Relaxed structures: V6AlGa

In V6AlGa, every V atom was replaced by Mn, Nb or Ta. Each began in the structure of V6AlGa, and the atoms and the lattice relaxed within its symmetry.

V6AlGa (P-4m2), spin-polarized, relaxed in r2SCAN (VASP):
{"group": "P-4m2", "cell": {"a": 4.782, "c": 9.533}, "sites": [["Al", "2g", 0, 0.5, 0.625], ["Ga", "2g", 0, 0.5, 0.1248], ["V", "1b", 0.5, 0.5, 0], ["V", "1c", 0.5, 0.5, 0.5], ["V", "2f", 0.5, 0.5, 0.246], ["V", "4j", 0, 0.2486, 0.3746], ["V", "4j", 0, 0.2504, 0.8748]]}

Nb6AlGa (P-4m2), relaxed in r2SCAN (VASP):
{"group": "P-4m2", "cell": {"a": 5.178, "c": 10.304}, "sites": [["Al", "2g", 0, 0.5, 0.6249], ["Ga", "2g", 0, 0.5, 0.1251], ["Nb", "1b", 0.5, 0.5, 0], ["Nb", "1c", 0.5, 0.5, 0.5], ["Nb", "2f", 0.5, 0.5, 0.25], ["Nb", "4j", 0, 0.245, 0.3749], ["Nb", "4j", 0, 0.2507, 0.8749]]}

Nb6AlGa (P-4m2), relaxed in PBEsol (VASP):
{"group": "P-4m2", "cell": {"a": 5.135, "c": 10.232}, "sites": [["Al", "2g", 0, 0.5, 0.6248], ["Ga", "2g", 0, 0.5, 0.1253], ["Nb", "1b", 0.5, 0.5, 0], ["Nb", "1c", 0.5, 0.5, 0.5], ["Nb", "2f", 0.5, 0.5, 0.2498], ["Nb", "4j", 0, 0.2459, 0.3745], ["Nb", "4j", 0, 0.2508, 0.8753]]}

Ta6AlGa (P-4m2), relaxed in PBEsol (VASP):
{"group": "P-4m2", "cell": {"a": 5.142, "c": 10.28}, "sites": [["Al", "2g", 0, 0.5, 0.6251], ["Ga", "2g", 0, 0.5, 0.1251], ["Ta", "1b", 0.5, 0.5, 0], ["Ta", "1c", 0.5, 0.5, 0.5], ["Ta", "2f", 0.5, 0.5, 0.2493], ["Ta", "4j", 0, 0.249, 0.375], ["Ta", "4j", 0, 0.2505, 0.8748]]}

Mn6AlGa (P-4m2), held on the lattice of V6AlGa, spin-polarized, relaxed in r2SCAN (VASP):
{"group": "P-4m2", "cell": {"a": 4.783, "c": 9.534}, "sites": [["Al", "2g", 0, 0.5, 0.6251], ["Ga", "2g", 0, 0.5, 0.1247], ["Mn", "1b", 0.5, 0.5, 0], ["Mn", "1c", 0.5, 0.5, 0.5], ["Mn", "2f", 0.5, 0.5, 0.2493], ["Mn", "4j", 0, 0.2496, 0.8756], ["Mn", "4j", 0, 0.2502, 0.3742]]}

Mn6AlGa (P-4m2), held on the lattice of V6AlGa, spin-polarized, relaxed in PBEsol (VASP) (doubtful):
{"group": "P-4m2", "cell": {"a": 4.771, "c": 9.349}, "sites": [["Al", "2g", 0, 0.5, 0.6187], ["Ga", "2g", 0, 0.5, 0.1186], ["Mn", "1b", 0.5, 0.5, 0], ["Mn", "1c", 0.5, 0.5, 0.5], ["Mn", "2f", 0.5, 0.5, 0.2586], ["Mn", "4j", 0, 0.2518, 0.8637], ["Mn", "4j", 0, 0.2555, 0.3723]]}
